Relaxed structures: HfZrO4

In HfZrO4 at 3 GPa, every Zr atom was replaced by Ge or Sn. Each began in the structure of HfZrO4, and the atoms and the lattice relaxed at 3 GPa within its symmetry.

HfZrO4 (P-4m2), at 3 GPa, relaxed in r2SCAN (VASP):
{"group": "P-4m2", "cell": {"a": 3.568, "c": 5.162}, "sites": [["Hf", "1a", 0, 0, 0], ["O", "2g", 0, 0.5, 0.1981], ["O", "2g", 0, 0.5, 0.7031], ["Zr", "1c", 0.5, 0.5, 0.5]]}

HfZrO4 (P-4m2), at 3 GPa, relaxed in LDA (VASP):
{"group": "P-4m2", "cell": {"a": 3.532, "c": 5.064}, "sites": [["Hf", "1a", 0, 0, 0], ["O", "2g", 0, 0.5, 0.2082], ["O", "2g", 0, 0.5, 0.7127], ["Zr", "1c", 0.5, 0.5, 0.5]]}

HfZrO4 (P-4m2), at 3 GPa, relaxed in revTPSS (VASP):
{"group": "P-4m2", "cell": {"a": 3.576, "c": 5.157}, "sites": [["Hf", "1a", 0, 0, 0], ["O", "2g", 0, 0.5, 0.2019], ["O", "2g", 0, 0.5, 0.7064], ["Zr", "1c", 0.5, 0.5, 0.5]]}

HfGeO4 (P-4m2), at 3 GPa, relaxed in r2SCAN (VASP):
{"group": "P-4m2", "cell": {"a": 3.402, "c": 5.337}, "sites": [["Ge", "1c", 0.5, 0.5, 0.5], ["Hf", "1a", 0, 0, 0], ["O", "2g", 0, 0.5, 0.1816], ["O", "2g", 0, 0.5, 0.6578]]}

HfGeO4 (P-4m2), at 3 GPa, relaxed in LDA (VASP):
{"group": "P-4m2", "cell": {"a": 3.384, "c": 5.214}, "sites": [["Ge", "1c", 0.5, 0.5, 0.5], ["Hf", "1a", 0, 0, 0], ["O", "2g", 0, 0.5, 0.1881], ["O", "2g", 0, 0.5, 0.6655]]}

HfGeO4 (P-4m2), at 3 GPa, relaxed in revTPSS (VASP):
{"group": "P-4m2", "cell": {"a": 3.43, "c": 5.278}, "sites": [["Ge", "1c", 0.5, 0.5, 0.5], ["Hf", "1a", 0, 0, 0], ["O", "2g", 0, 0.5, 0.1873], ["O", "2g", 0, 0.5, 0.6667]]}

HfSnO4 (P-4m2), at 3 GPa, relaxed in LDA (VASP):
{"group": "P-4m2", "cell": {"a": 3.52, "c": 5.199}, "sites": [["Hf", "1a", 0, 0, 0], ["O", "2g", 0, 0.5, 0.1891], ["O", "2g", 0, 0.5, 0.6949], ["Sn", "1c", 0.5, 0.5, 0.5]]}

HfSnO4 (P-4m2), at 3 GPa, relaxed in revTPSS (VASP):
{"group": "P-4m2", "cell": {"a": 3.557, "c": 5.253}, "sites": [["Hf", "1a", 0, 0, 0], ["O", "2g", 0, 0.5, 0.1898], ["O", "2g", 0, 0.5, 0.6941], ["Sn", "1c", 0.5, 0.5, 0.5]]}
